Relaxed structures: CaPbF4

The amount of O in CaPbF4 was varied, by putting it in place of one F atom (site 1 of 4) in cells of 24 and 12 atoms. In each cell the atoms and the lattice relaxed.

O substituting for F (site 1 of 4) in CaPbF4 (P21/m), 6.25% O, spin-polarized, relaxed in PBEsol (VASP):
24
Lattice="-6.1542 3.7252 0.133 6.1542 3.7252 -0.133 0.1517 -3.7252 -7.2795" pbc="T T T"
F 1.086 -0.93 -6.642
F 1.086 2.792 -6.642
Pb -1.485 -0.899 -6.409
Pb -1.485 2.762 -6.409
O -3.027 0.931 -6.12
F 3.04 0.931 -6.089
F 0.01 0.931 -4.733
F 0.062 4.656 -4.704
Ca 1.598 -0.943 -4.367
Ca 1.598 2.806 -4.367
F 3.952 2.785 -4.148
F -2.202 2.803 -4.015
F -3.782 0.931 -3.121
F 2.286 0.931 -3.119
Ca -1.413 0.931 -2.911
Ca -1.436 4.656 -2.942
F 0.139 -0.971 -2.574
F 0.139 2.833 -2.574
F 3.187 2.826 -1.28
F -2.968 2.762 -1.147
Pb 1.503 4.656 -0.899
F -0.746 0.931 -0.729
Pb 1.654 0.931 -0.706
F -0.978 4.656 -0.707

O substituting for F (site 1 of 4) in CaPbF4 (P21/m), 12.5% O, spin-polarized, relaxed in PBEsol (VASP) (doubtful):
12
Lattice="0 -3.6559 0 -6.11 0 0.1457 0.1587 0 -7.3886" pbc="T T T"
F -5.073 -0.914 -6.509
Pb -1.535 -0.914 -6.51
O -2.845 -2.742 -6.248
F 0.023 -2.742 -4.744
Ca -4.576 -0.914 -4.242
F -2.164 -0.914 -4.133
F -3.786 -2.742 -3.135
Ca -1.447 -2.742 -2.923
F -6.005 -0.914 -2.43
F -2.857 -0.914 -1.226
Pb -4.541 -2.742 -0.697
F -0.902 -2.742 -0.661
